Orthorhombic InAl3PBi3 from first principles

This crystal was modelled from InGa3PSb3 (Pmm2; itself made from GaSb by substitution) by replacing Sb by Bi, then replacing Ga by Al.

r2SCAN: meta-GGA DFT (VASP), gave the structure
PBEsol: plane-wave DFT (VASP), relaxed for itself
PET-OMAD-S: machine-learned potential, relaxed for itself

Computing times, on virtual CPUs of a shared Intel Xeon server
Method | k-points | One run
r2SCAN (VASP) | 8×4×6 | 3.9 min on 4 CPUs
PBEsol (VASP) | 8×4×6 | 3.6 min on 2 CPUs
LAK (VASP) | 8×4×6 | 12 min on 1 CPU
SCAN+rVV10 (VASP) | 8×4×6 | 12 min on 2 CPUs
HSE06 (VASP) | 8×4×6 | 23 min on 16 CPUs
PET-OMAD-S | n/a | under 1 s on 1 CPU
One run is the wall time to compute the 8-atom cell from scratch, at fixed geometry with those k-points, plus any analysis of its bands, orbitals and charges, which differs between methods. HSE06 (VASP) takes its exact exchange from every second k-point along each axis.

The formation energy's elemental references include orthorhombic P. The density of states is a broadened average over interpolated bands, and can be 20% or more from the value at the Fermi level itself.

data_InAl3PBi3
_symmetry_space_group_name_H-M 'Pmm2'
_symmetry_Int_Tables_number 25
_cell_length_a 4.38
_cell_length_b 8.843
_cell_length_c 6.194
_cell_angle_alpha 90
_cell_angle_beta 90
_cell_angle_gamma 90
loop_
_atom_site_label
_atom_site_fract_x
_atom_site_fract_y
_atom_site_fract_z
P1 0 0 0.744
Al1 0 0.217 0.9814
Al2 0.5 0 0.5452
In1 0.5 0.5 0.4828
Bi1 0.5 0.2244 0.243
Bi2 0 0.5 0.7793

Method | Formation energy (eV/atom) | Volume per atom (Å³) | Bulk modulus (GPa) | Density of states at E_F (states/eV per atom)
r2SCAN | −0.119 | 29.98 | n/a | 0.02
PBEsol | −0.002 | 29.72 | n/a | 0.06
PET-OMAD-S | −0.002 | 29.64 | 46 | n/a

It has no band gap in r2SCAN. It has none in HSE06 either. r2SCAN-L in the program VASP has no result, as it failed a test of convergence.

At 0 K, PET-OMAD-S finds no imaginary vibration in a supercell of 32 atoms.